Relaxed structures: Mo2S3Se

Biaxial strain was applied to a sheet of Mo2S3Se in its plane. Positive strain is tensile. Only the atoms relaxed in the strained cells.

A sheet of Mo2S3Se, relaxed in vdW-DF-cx (VASP):
6
Lattice="5.5016 0 0 0 3.1794 0 0 0 16.2978" pbc="T T F"
Se 1.828 0 6.503
S 4.577 1.59 6.675
Mo 3.674 0 8.228
Mo 0.896 1.59 8.228
S 1.828 0 9.765
S 4.576 1.59 9.794

A sheet of Mo2S3Se, +0.5% biaxial strain in its plane, relaxed in PBE (GPAW):
6
Lattice="5.5933 0 0 0 3.2322 0 0 0 16.2978" pbc="T T F"
Se 1.859 0 6.514
S 4.653 1.616 6.684
Mo 3.737 0 8.229
Mo 0.909 1.616 8.227
S 1.858 0 9.754
S 4.652 1.616 9.786

A sheet of Mo2S3Se, +0.5% biaxial strain in its plane, relaxed in vdW-DF-cx (VASP):
6
Lattice="5.5293 0 0 0 3.1954 0 0 0 16.2978" pbc="T T F"
Se 1.837 0 6.51
S 4.6 1.598 6.68
Mo 3.693 0 8.228
Mo 0.9 1.598 8.228
S 1.837 0 9.759
S 4.599 1.598 9.789

A sheet of Mo2S3Se, +0.5% biaxial strain in its plane, relaxed in SCAN (VASP):
6
Lattice="5.5749 0 0 0 3.2213 0 0 0 16.2978" pbc="T T F"
Se 1.851 0 6.53
S 4.639 1.611 6.693
Mo 3.723 0 8.225
Mo 0.906 1.611 8.227
S 1.855 0 9.744
S 4.636 1.611 9.775

A sheet of Mo2S3Se, +1% biaxial strain in its plane, relaxed in PBE (GPAW):
6
Lattice="5.6211 0 0 0 3.2483 0 0 0 16.2978" pbc="T T F"
Se 1.868 0 6.519
S 4.676 1.624 6.689
Mo 3.756 0 8.229
Mo 0.913 1.624 8.227
S 1.868 0 9.748
S 4.675 1.624 9.782

A sheet of Mo2S3Se, +1% biaxial strain in its plane, relaxed in vdW-DF-cx (VASP):
6
Lattice="5.5568 0 0 0 3.2113 0 0 0 16.2978" pbc="T T F"
Se 1.846 0 6.515
S 4.623 1.606 6.685
Mo 3.713 0 8.228
Mo 0.904 1.606 8.228
S 1.846 0 9.753
S 4.622 1.606 9.784

A sheet of Mo2S3Se, +1% biaxial strain in its plane, relaxed in SCAN (VASP):
6
Lattice="5.6026 0 0 0 3.2373 0 0 0 16.2978" pbc="T T F"
Se 1.861 0 6.535
S 4.662 1.619 6.699
Mo 3.742 0 8.225
Mo 0.911 1.619 8.227
S 1.864 0 9.739
S 4.659 1.619 9.769

A sheet of Mo2S3Se, +2% biaxial strain in its plane, relaxed in PBE (GPAW):
6
Lattice="5.6767 0 0 0 3.2804 0 0 0 16.2978" pbc="T T F"
Se 1.886 0 6.531
S 4.723 1.64 6.699
Mo 3.795 0 8.228
Mo 0.921 1.64 8.227
S 1.886 0 9.737
S 4.721 1.64 9.772

A sheet of Mo2S3Se, +2% biaxial strain in its plane, relaxed in vdW-DF-cx (VASP):
6
Lattice="5.6118 0 0 0 3.2431 0 0 0 16.2978" pbc="T T F"
Se 1.865 0 6.527
S 4.669 1.622 6.695
Mo 3.751 0 8.228
Mo 0.911 1.622 8.227
S 1.865 0 9.742
S 4.667 1.622 9.775

A sheet of Mo2S3Se, +2% biaxial strain in its plane, relaxed in SCAN (VASP):
6
Lattice="5.6581 0 0 0 3.2694 0 0 0 16.2978" pbc="T T F"
Se 1.879 0 6.545
S 4.708 1.635 6.709
Mo 3.779 0 8.225
Mo 0.92 1.635 8.226
S 1.883 0 9.73
S 4.705 1.635 9.759
